Tetragonal Ga2Se5 from first principles

The starting structure is a calculated one from the Alexandria database (agm002151089).

Structure relaxed by r2SCAN in our DFT code. Relaxed separately: the hybrid HSE06 (VASP), PBEsol (our DFT code) and the machine-learned potential SevenNet-0.

Computing times, on virtual CPUs of a shared AMD EPYC server
Method | k-points | One run
r2SCAN (our DFT code) | 6×6×6 | 40 s on 1 CPU
PBEsol (our DFT code) | 6×6×6 | 27 s on 1 CPU
r2SCAN+D3(BJ)-ATM (our DFT code) | 6×6×6 | 24 s on 1 CPU
SCAN+rVV10 (VASP) | 6×6×6 | not given
DD-r2SCANH (our DFT code) | 3×3×3 | 53 s on 1 CPU
HSE06 (VASP) | 3×3×3 | not given
SevenNet-0 | n/a | under 1 s on 1 CPU
One run is the wall time to compute the 7-atom cell from scratch, at fixed geometry with those k-points, plus any analysis of its bands, orbitals and charges, which differs between methods. One run of DD-r2SCANH (our DFT code) leaves out the run for its permittivity. Semilocal runs correct the energies, forces and stresses of HSE06 (VASP) for a coarse k-mesh, and a single run's time leaves them out.

The HSE06 k-mesh is coarse, which can put its gap about 0.05 eV off.

data_Ga2Se5
_symmetry_space_group_name_H-M 'I4/m'
_symmetry_Int_Tables_number 87
_cell_length_a 7.415
_cell_length_b 7.415
_cell_length_c 6.453
_cell_angle_alpha 90
_cell_angle_beta 90
_cell_angle_gamma 90
loop_
_atom_site_label
_atom_site_fract_x
_atom_site_fract_y
_atom_site_fract_z
Ga1 0 0.5 0.25
Se1 0 0 0
Se2 0.1667 0.3195 0

Ga has 4 Se at 2.43 Å.

At 0 K, r2SCAN finds no imaginary vibration at the zone centre.

Property | Method and value
Band gap (eV) | r2SCAN gives 1.92, HSE06 gives 2.39, PBEsol gives 1.51
Formation energy (eV/atom) | r2SCAN gives −0.457, HSE06 gives −0.441, PBEsol gives −0.385, SevenNet-0 gives −0.384
Volume per atom (Å³) | r2SCAN gives 25.34, HSE06 gives 25.47, PBEsol gives 23.89, SevenNet-0 gives 26.72
Mean static permittivity | r2SCAN gives 25.4, PBEsol gives 21.9
Bulk modulus (GPa) | PBEsol gives 25, SevenNet-0 gives 19
Harmonic-mean electron mass (m_e) | r2SCAN gives 0.252, HSE06 gives 0.236, PBEsol gives 0.190
Long-wavelength refractive index | r2SCAN gives 3.03, PBEsol gives 3.38
Shear modulus (GPa) | PBEsol gives 23, SevenNet-0 gives 13
Debye temperature from elasticity (K) | PBEsol gives 238, SevenNet-0 gives 184

In r2SCAN the gap is indirect; the valence edge is mainly Se p.